Crystal record: NaBiSn2O6 (P4mm)

NaBiSn2O6 was derived from NaBiTi2O6 (Cmm2) by replacing Ti by Sn.

How was it computed?
PBE: plane-wave DFT (Quantum ESPRESSO), gave the structure
G0W0@PBE: many-body GW (VASP), at the PBE geometry
MACE-MPA-0: machine-learned potential, relaxed for itself

Computing times, on virtual CPUs of a shared server
Method | k-points | One run
PBE (Quantum ESPRESSO) | 5×5×5 | 2.8 min on 4 CPUs
HSE06 (VASP) | 3×3×3 | not given
G0W0@PBE (VASP) | 2×2×2 | not given
MACE-MPA-0 | n/a | under 1 s on 1 CPU
One run is the wall time to compute the 10-atom cell from scratch, at fixed geometry with those k-points, plus any analysis of its bands, orbitals and charges, which differs between methods.

A machine-learned potential finds that this structure, once disturbed, distorts and gains at least 74 meV per atom. The G0W0@PBE gap is rough, as its k-mesh is coarse. Spin-orbit coupling is left out of the properties listed below, though the crystal holds Bi.

Where are the atoms?
{"space_group": "P4mm (No. 99)", "abc_angstrom": [5.44, 5.44, 5.037], "angles": [90, 90, 90], "sites": [["O", "2c", 0, 0.5, 0.4373], ["O", "4d", 0.257, 0.257, 0.902], ["Na", "1a", 0, 0, 0.6063], ["Sn", "2c", 0, 0.5, 0.0512], ["Bi", "1b", 0.5, 0.5, 0.6287]]}

What does the calculation predict?
Property | Method and value
Band gap (eV) | PBE gives 1.40, G0W0@PBE gives 2.57
Formation energy (eV/atom) | PBE gives −1.381, MACE-MPA-0 gives −1.612
Volume per atom (Å³) | PBE gives 14.91, MACE-MPA-0 gives 14.87
Harmonic-mean electron mass (m_e) | PBE gives 0.331

In PBE the gap is indirect; the valence edge is mainly O p. PBEsol in the program VASP has no result, as it relaxes the crystal to another structure. r2SCAN in the program VASP has no result, as it relaxes the crystal to another structure.

What is known of its stability?
At 0 K, MACE-MPA-0 finds it unstable, with imaginary vibration at the zone centre (down to 73i cm⁻¹).